Relaxed structures from a DFT study of Ru on Al's site in Al2O3 (R-3c)

They can include metastable forms, forms that only their symmetry keeps from distorting, and reference structures, such as a clean host or a free molecule. Many lattices were held, and may come from another functional.

A supercell with the defect (31 Al, 48 O and 1 Ru atoms, charge -1), relaxed in r2SCAN:
80
Lattice="-4.7539 -8.2341 0 -9.5079 0 0 -4.7539 -2.7447 -8.6536" pbc="T T T"
Al -14.262 -8.234 -8.41
Al -9.512 -8.224 -8.416
Al -11.875 -4.118 -8.416
Al -7.137 -4.125 -8.416
O -13.378 -9.59 -7.571
O -8.492 -9.471 -7.632
O -15.878 -8.32 -7.571
O -11.156 -8.34 -7.572
O -13.53 -6.789 -7.572
O -8.774 -6.734 -7.576
O -10.955 -5.502 -7.576
O -6.214 -5.491 -7.572
O -13.465 -4.378 -7.631
O -8.795 -4.229 -7.575
O -11.154 -2.634 -7.572
O -6.567 -2.617 -7.632
Al -11.891 -6.866 -6.731
Al -7.124 -6.865 -6.731
Al -9.509 -2.737 -6.731
Ru -4.753 -2.745 -6.649
Al -16.656 -9.609 -6.267
Al -11.874 -9.619 -6.267
Al -14.256 -5.473 -6.267
Al -9.508 -5.489 -6.256
O -14.986 -9.716 -5.407
O -12.618 -8.122 -5.407
O -7.861 -8.119 -5.403
O -15.182 -6.866 -5.407
O -10.43 -6.849 -5.403
O -12.608 -5.603 -5.403
O -7.869 -5.609 -5.403
O -10.225 -4.012 -5.404
O -8.055 -2.748 -5.403
O -10.32 -9.631 -5.295
O -5.516 -4.122 -5.295
O -12.688 -2.717 -5.295
Al -14.262 -8.234 -4.573
Al -9.504 -8.206 -4.548
Al -11.862 -4.135 -4.548
Al -7.157 -4.128 -4.548
Al -11.891 -6.866 -4.09
Al -7.124 -6.865 -4.09
Al -9.509 -2.736 -4.09
Al -4.754 -2.745 -4.104
O -10.974 -8.212 -3.214
O -6.208 -8.236 -3.245
O -13.536 -6.972 -3.244
O -8.781 -6.965 -3.249
O -11.15 -5.379 -3.249
O -6.417 -5.397 -3.214
O -8.593 -4.122 -3.25
O -3.826 -4.112 -3.233
O -11.132 -2.857 -3.213
O -6.402 -2.864 -3.233
O -8.779 -1.257 -3.245
O -4.034 -1.256 -3.234
Al -9.508 -5.489 -2.399
Al -4.746 -5.487 -2.404
Al -7.133 -1.38 -2.404
Al -2.383 -1.367 -2.404
Al -14.262 -8.234 -1.907
Al -9.52 -8.237 -1.925
Al -11.881 -4.105 -1.925
Al -7.122 -4.126 -1.925
O -12.611 -8.35 -1.078
O -7.88 -8.344 -1.116
O -10.239 -6.747 -1.087
O -5.48 -6.748 -1.079
O -12.794 -5.472 -1.116
O -8.054 -5.494 -1.086
O -10.231 -4.229 -1.086
O -5.477 -4.229 -1.078
O -7.851 -2.653 -1.117
O -3.108 -2.631 -1.078
O -10.432 -1.372 -1.078
O -5.676 -1.376 -1.078
Al -7.146 -6.874 -0.247
Al -11.888 -6.843 -0.246
Al -9.49 -2.752 -0.246
Al -4.754 -2.745 -0.234

A supercell with the defect (63 Al, 96 O and 1 Ru atoms, charge -1), relaxed in r2SCAN:
160
Lattice="9.5079 -5.4894 -4.3268 0 10.9788 -4.3268 9.5079 5.4894 4.3268" pbc="T T T"
Ru 9.508 5.489 -6.649
Al 9.512 2.765 -6.266
Al 7.146 6.848 -6.266
Al 11.865 6.855 -6.266
O 8.584 1.364 -5.413
O 11.165 2.632 -5.407
O 6.204 5.483 -5.407
O 13.542 6.752 -5.413
O 6.397 8.352 -5.413
O 11.154 8.354 -5.407
O 8.747 4.115 -5.289
O 11.078 5.518 -5.289
O 8.698 6.835 -5.289
Al 9.508 0.006 -4.573
Al 4.759 8.231 -4.573
Al 14.256 8.231 -4.573
Al 7.104 4.105 -4.543
Al 11.908 4.1 -4.544
Al 9.511 8.263 -4.544
Al 9.501 -2.733 -4.091
Al 7.131 1.369 -4.086
Al 11.882 1.37 -4.095
Al 4.753 5.493 -4.095
Al 9.508 5.489 -4.094
Al 14.264 5.491 -4.086
Al 2.391 9.606 -4.091
Al 7.128 9.608 -4.086
Al 11.888 9.605 -4.095
Al 16.632 9.594 -4.091
O 10.527 -3.978 -3.307
O 10.234 -1.238 -3.253
O 12.804 0.001 -3.251
O 3.107 5.379 -3.251
O 3.318 8.224 -3.253
O 0.799 9.34 -3.307
O 14.971 9.482 -3.253
O 12.613 11.088 -3.251
O 17.197 11.106 -3.307
O 7.856 -2.848 -3.246
O 5.48 -1.254 -3.247
O 8.047 0 -3.244
O 5.479 1.261 -3.245
O 10.233 1.271 -3.248
O 7.837 2.838 -3.211
O 12.616 2.848 -3.243
O 5.666 4.118 -3.243
O 10.436 4.118 -3.219
O 15.184 4.115 -3.245
O 7.856 5.371 -3.219
O 12.639 5.369 -3.211
O 5.492 6.971 -3.248
O 10.231 6.979 -3.219
O 14.992 6.97 -3.244
O 12.798 8.226 -3.248
O 17.555 8.227 -3.246
O 8.046 8.262 -3.211
O 5.484 9.499 -3.244
O 10.241 9.502 -3.243
O 3.113 11.089 -3.246
O 7.86 11.092 -3.245
Al 7.129 -1.377 -2.4
Al 11.882 -1.38 -2.413
Al 4.752 2.745 -2.404
Al 9.503 2.75 -2.403
Al 14.262 2.743 -2.404
Al 2.371 6.867 -2.413
Al 7.137 6.863 -2.403
Al 11.882 6.855 -2.403
Al 16.644 6.863 -2.4
Al 4.75 10.983 -2.4
Al 9.509 10.98 -2.404
Al 14.269 10.981 -2.413
Al 4.753 0 -1.926
Al 9.507 0.005 -1.929
Al 14.251 -0.001 -1.936
Al 2.381 4.127 -1.936
Al 7.134 4.119 -1.914
Al 11.881 4.119 -1.914
Al 16.639 4.116 -1.926
Al 4.758 8.232 -1.929
Al 9.508 8.23 -1.914
Al 14.258 8.231 -1.929
Al 11.891 12.342 -1.936
Al 7.132 12.352 -1.926
O 3.838 -1.374 -1.086
O 8.586 -1.354 -1.074
O 13.338 -1.37 -1.083
O 1.656 -0.113 -1.082
O 6.399 -0.106 -1.082
O 11.157 -0.108 -1.088
O 15.887 -0.113 -1.121
O 4.028 1.486 -1.088
O 8.781 1.484 -1.079
O 13.526 1.484 -1.095
O 18.285 1.49 -1.083
O 6.209 2.746 -1.077
O 10.963 2.744 -1.078
O 15.714 2.745 -1.088
O 1.466 2.766 -1.121
O 4.03 4.012 -1.095
O 8.779 4.006 -1.07
O 13.533 4.004 -1.077
O 18.287 4.011 -1.086
O 1.652 5.602 -1.083
O 6.402 5.602 -1.078
O 11.157 5.6 -1.07
O 15.908 5.595 -1.082
O 3.836 6.86 -1.088
O 8.587 6.862 -1.07
O 13.339 6.862 -1.079
O 6.403 8.121 -1.079
O 11.157 8.123 -1.078
O 15.895 8.113 -1.074
O 4.042 9.709 -1.074
O 8.781 9.718 -1.077
O 13.53 9.716 -1.088
O 6.216 10.979 -1.082
O 10.967 10.972 -1.095
O 8.781 12.236 -1.087
O 13.533 12.236 -1.083
O 6.398 13.831 -1.086
O 11.17 13.815 -1.121
O 8.582 15.091 -1.082
Al 2.377 1.396 -0.249
Al 7.133 1.372 -0.24
Al 11.884 1.371 -0.246
Al 16.618 1.361 -0.249
Al 4.753 5.49 -0.246
Al 9.508 5.489 -0.226
Al 14.261 5.492 -0.24
Al 7.129 9.605 -0.24
Al 11.886 9.606 -0.246
Al 9.528 13.712 -0.249
Al 4.766 2.748 0.238
Al 9.508 2.744 0.242
Al 14.252 2.753 0.238
Al 7.13 6.861 0.242
Al 11.885 6.862 0.242
Al 9.505 10.966 0.238
O 5.681 1.37 1.079
O 10.426 1.366 1.072
O 15.137 1.399 1.081
O 7.859 2.636 1.082
O 12.607 2.635 1.068
O 3.151 2.66 1.081
O 5.486 4.232 1.068
O 10.233 4.228 1.085
O 8.053 5.493 1.085
O 12.803 5.488 1.082
O 10.238 6.748 1.085
O 5.477 6.756 1.072
O 7.861 8.344 1.082
O 12.62 8.347 1.072
O 10.43 9.601 1.068
O 7.854 10.863 1.079
O 10.235 12.409 1.081
Al 7.127 4.124 1.924
Al 11.88 4.11 1.924
Al 9.516 8.233 1.924
Al 9.508 5.489 2.428

A supercell with the defect (31 Al, 48 O and 1 Ru atoms, charge -1), relaxed in HSE06:
80
Lattice="-4.7509 -8.2288 0 -9.5018 0 0 -4.7509 -2.7429 -8.6486" pbc="T T T"
Al -14.253 -8.229 -8.405
Al -9.505 -8.22 -8.411
Al -11.869 -4.116 -8.411
Al -7.133 -4.121 -8.411
O -13.368 -9.585 -7.568
O -8.49 -9.472 -7.63
O -15.87 -8.316 -7.568
O -11.149 -8.335 -7.569
O -13.521 -6.784 -7.569
O -8.769 -6.73 -7.573
O -10.948 -5.498 -7.573
O -6.21 -5.487 -7.569
O -13.461 -4.37 -7.629
O -8.789 -4.226 -7.572
O -11.148 -2.633 -7.569
O -6.556 -2.615 -7.63
Al -11.884 -6.862 -6.73
Al -7.119 -6.861 -6.73
Al -9.503 -2.735 -6.73
Ru -4.751 -2.743 -6.645
Al -16.646 -9.604 -6.265
Al -11.866 -9.613 -6.265
Al -14.248 -5.469 -6.265
Al -9.502 -5.486 -6.253
O -14.977 -9.711 -5.406
O -12.61 -8.117 -5.406
O -7.856 -8.115 -5.403
O -15.173 -6.862 -5.406
O -10.424 -6.845 -5.402
O -12.601 -5.6 -5.402
O -7.863 -5.606 -5.402
O -10.219 -4.009 -5.402
O -8.05 -2.746 -5.402
O -10.308 -9.63 -5.299
O -5.511 -4.112 -5.299
O -12.687 -2.717 -5.299
Al -14.253 -8.229 -4.573
Al -9.499 -8.203 -4.549
Al -11.856 -4.131 -4.549
Al -7.151 -4.125 -4.549
Al -11.884 -6.862 -4.089
Al -7.12 -6.861 -4.089
Al -9.503 -2.735 -4.089
Al -4.751 -2.743 -4.099
O -8.587 -4.119 -3.25
O -10.967 -8.207 -3.215
O -6.205 -8.231 -3.245
O -13.528 -6.968 -3.245
O -8.776 -6.961 -3.249
O -11.144 -5.375 -3.25
O -6.413 -5.393 -3.215
O -3.824 -4.109 -3.233
O -11.126 -2.856 -3.214
O -6.398 -2.862 -3.232
O -8.774 -1.256 -3.245
O -4.031 -1.256 -3.233
Al -9.502 -5.486 -2.4
Al -4.743 -5.484 -2.405
Al -7.129 -1.38 -2.405
Al -2.381 -1.366 -2.405
Al -14.253 -8.229 -1.908
Al -9.515 -8.231 -1.924
Al -11.874 -4.102 -1.924
Al -7.118 -4.124 -1.924
O -12.604 -8.345 -1.081
O -7.875 -8.339 -1.117
O -10.234 -6.743 -1.088
O -5.477 -6.744 -1.082
O -12.786 -5.469 -1.117
O -8.049 -5.491 -1.087
O -10.224 -4.226 -1.087
O -5.474 -4.227 -1.078
O -7.846 -2.651 -1.117
O -3.106 -2.629 -1.079
O -10.426 -1.371 -1.081
O -5.673 -1.375 -1.078
Al -7.141 -6.87 -0.249
Al -11.882 -6.839 -0.248
Al -9.484 -2.749 -0.248
Al -4.751 -2.743 -0.236

A supercell with the defect (31 Al, 48 O and 1 Ru atoms, charge -1), relaxed in PBEsol:
80
Lattice="-4.7727 -8.2666 0 -9.5455 0 0 -4.7727 -2.7555 -8.6721" pbc="T T T"
Al -14.319 -8.267 -8.427
Al -9.55 -8.26 -8.431
Al -11.925 -4.133 -8.431
Al -7.162 -4.14 -8.43
O -13.424 -9.63 -7.591
O -8.535 -9.525 -7.645
O -15.947 -8.358 -7.591
O -11.202 -8.373 -7.591
O -13.586 -6.809 -7.592
O -8.811 -6.761 -7.593
O -10.998 -5.522 -7.594
O -6.238 -5.514 -7.591
O -13.528 -4.38 -7.644
O -8.828 -4.247 -7.593
O -11.198 -2.642 -7.592
O -6.575 -2.627 -7.645
Al -11.94 -6.893 -6.75
Al -7.152 -6.894 -6.75
Al -9.546 -2.747 -6.75
Ru -4.772 -2.756 -6.654
Al -16.729 -9.653 -6.281
Al -11.914 -9.66 -6.281
Al -14.314 -5.487 -6.281
Al -9.546 -5.511 -6.269
O -15.047 -9.757 -5.423
O -12.666 -8.154 -5.423
O -7.89 -8.151 -5.418
O -15.243 -6.891 -5.422
O -10.474 -6.876 -5.416
O -12.659 -5.628 -5.417
O -7.899 -5.634 -5.417
O -10.265 -4.026 -5.417
O -8.088 -2.757 -5.417
O -10.353 -9.672 -5.314
O -5.539 -4.129 -5.314
O -12.745 -2.733 -5.314
Al -14.319 -8.267 -4.59
Al -9.54 -8.238 -4.563
Al -11.91 -4.154 -4.563
Al -7.188 -4.143 -4.563
Al -11.939 -6.895 -4.099
Al -7.151 -6.892 -4.099
Al -4.773 -2.756 -4.114
Al -9.548 -2.746 -4.099
O -6.231 -8.269 -3.254
O -13.591 -7.002 -3.253
O -8.815 -6.994 -3.257
O -11.196 -5.4 -3.257
O -8.626 -4.137 -3.258
O -8.816 -1.26 -3.254
O -11.015 -8.245 -3.225
O -6.444 -5.414 -3.225
O -3.84 -4.129 -3.243
O -11.179 -2.871 -3.224
O -6.428 -2.876 -3.242
O -4.05 -1.26 -3.243
Al -9.546 -5.511 -2.408
Al -4.766 -5.509 -2.414
Al -7.161 -1.385 -2.414
Al -2.392 -1.373 -2.414
Al -14.319 -8.267 -1.91
Al -9.557 -8.27 -1.927
Al -11.929 -4.123 -1.926
Al -7.152 -4.141 -1.927
O -12.66 -8.385 -1.084
O -7.908 -8.379 -1.116
O -10.279 -6.773 -1.091
O -5.502 -6.773 -1.085
O -12.848 -5.496 -1.116
O -8.088 -5.515 -1.09
O -10.271 -4.248 -1.09
O -5.499 -4.248 -1.082
O -7.882 -2.66 -1.117
O -3.12 -2.64 -1.082
O -10.476 -1.378 -1.084
O -5.701 -1.381 -1.082
Al -11.936 -6.873 -0.251
Al -7.172 -6.9 -0.251
Al -9.53 -2.761 -0.251
Al -4.773 -2.756 -0.24
